Relaxed structures: CoTe

Films of CoTe with (11-20) faces were cut to different thicknesses. Each has the bulk's composition, and bare surfaces. The in-plane lattice was held at the bulk's, and all atoms relaxed.

The (11-20) surface of CoTe (P63/mmc), 3.9 Å film, relaxed in PBE (Quantum ESPRESSO):
8
Lattice="5.3136 0 0 0 6.8126 0 0 0 14.9663" pbc="T T F"
Te 1.328 1.703 6.187
Te 3.985 5.109 6.187
Co 0 0 7.483
Co 2.657 0 7.483
Co 0 3.406 7.483
Co 2.657 3.406 7.483
Te 3.985 1.703 8.779
Te 1.328 5.109 8.779

The (11-20) surface of CoTe (P63/mmc), 5.9 Å film, relaxed in PBE (Quantum ESPRESSO):
12
Lattice="5.3136 0 0 0 6.8126 0 0 0 16.9325" pbc="T T F"
Te 1.328 1.275 6.432
Te 3.985 5.538 6.432
Co 0 3.406 6.807
Co 2.657 3.406 6.807
Co 0 0 8.466
Co 2.657 0 8.466
Te 3.985 2.168 8.466
Te 1.328 4.645 8.466
Co 0 3.406 10.125
Co 2.657 3.406 10.125
Te 1.328 1.275 10.501
Te 3.985 5.538 10.501

The (11-20) surface of CoTe (P63/mmc), 7.9 Å film, relaxed in PBE (Quantum ESPRESSO):
16
Lattice="5.3136 0 0 0 6.8126 0 0 0 18.8988" pbc="T T F"
Te 1.328 1.304 6.401
Te 3.985 5.509 6.401
Co 0 3.406 6.883
Co 2.657 3.406 6.883
Co 0 0 8.375
Co 2.657 0 8.375
Te 3.985 2.217 8.57
Te 1.328 4.595 8.57
Te 1.328 1.189 10.328
Te 3.985 5.624 10.328
Co 0 3.406 10.524
Co 2.657 3.406 10.524
Co 0 0 12.016
Co 2.657 0 12.016
Te 3.985 2.103 12.498
Te 1.328 4.71 12.498
